Relaxed structures: Ba2NiMoO6

In Ba2NiMoO6, a fraction x of the Ba atoms was replaced by Sr. Every composition used one cell of 10 atoms with 2 of these sites, and the atoms and the lattice relaxed.

Ba2NiMoO6 (Fm-3m), spin-polarized, relaxed in PBEsol (VASP):
{"group": "Fm-3m", "cell": {"a": 7.979}, "sites": [["Ba", "8c", 0.25, 0.25, 0.25], ["Mo", "4b", 0, 0, 0.5], ["Ni", "4a", 0, 0, 0], ["O", "24e", 0, 0, 0.2585]]}

Ba2NiMoO6 (Fm-3m), spin-polarized, relaxed in r2SCAN+rVV10 (VASP):
{"group": "Fm-3m", "cell": {"a": 8.021}, "sites": [["Ba", "8c", 0.25, 0.25, 0.25], ["Mo", "4b", 0, 0, 0.5], ["Ni", "4a", 0, 0, 0], ["O", "24e", 0, 0, 0.2598]]}

Ba2NiMoO6 (Fm-3m), spin-polarized, relaxed in AM05 (SIESTA):
{"group": "Fm-3m", "cell": {"a": 8.014}, "sites": [["Ba", "8c", 0.25, 0.25, 0.25], ["Mo", "4b", 0, 0, 0.5], ["Ni", "4a", 0, 0, 0], ["O", "24e", 0, 0, 0.2587]]}

BaSrNiMoO6 (F-43m), spin-polarized, relaxed in r2SCAN+rVV10 (VASP):
{"group": "F-43m", "cell": {"a": 7.934}, "sites": [["Ba", "4c", 0.25, 0.25, 0.25], ["Mo", "4b", 0, 0, 0.5], ["Ni", "4a", 0, 0, 0], ["O", "24f", 0, 0, 0.2582], ["Sr", "4d", 0.25, 0.25, 0.75]]}

BaSrNiMoO6 (F-43m), spin-polarized, relaxed in AM05 (SIESTA):
{"group": "F-43m", "cell": {"a": 7.927}, "sites": [["Ba", "4c", 0.25, 0.25, 0.25], ["Mo", "4b", 0, 0, 0.5], ["Ni", "4a", 0, 0, 0], ["O", "24f", 0, 0, 0.2571], ["Sr", "4d", 0.25, 0.25, 0.75]]}

Sr2NiMoO6 (Fm-3m), spin-polarized, unstable to distortion according to a learned potential, relaxed in PBEsol (VASP):
{"group": "Fm-3m", "cell": {"a": 7.814}, "sites": [["Mo", "4b", 0, 0, 0.5], ["Ni", "4a", 0, 0, 0], ["O", "24e", 0, 0, 0.2555], ["Sr", "8c", 0.25, 0.25, 0.25]]}

Sr2NiMoO6 (Fm-3m), spin-polarized, unstable to distortion according to a learned potential, relaxed in r2SCAN+rVV10 (VASP):
{"group": "Fm-3m", "cell": {"a": 7.839}, "sites": [["Mo", "4b", 0, 0, 0.5], ["Ni", "4a", 0, 0, 0], ["O", "24e", 0, 0, 0.2566], ["Sr", "8c", 0.25, 0.25, 0.25]]}

Sr2NiMoO6 (Fm-3m), spin-polarized, unstable to distortion according to a learned potential, relaxed in AM05 (SIESTA):
{"group": "Fm-3m", "cell": {"a": 7.836}, "sites": [["Mo", "4b", 0, 0, 0.5], ["Ni", "4a", 0, 0, 0], ["O", "24e", 0, 0, 0.2555], ["Sr", "8c", 0.25, 0.25, 0.25]]}
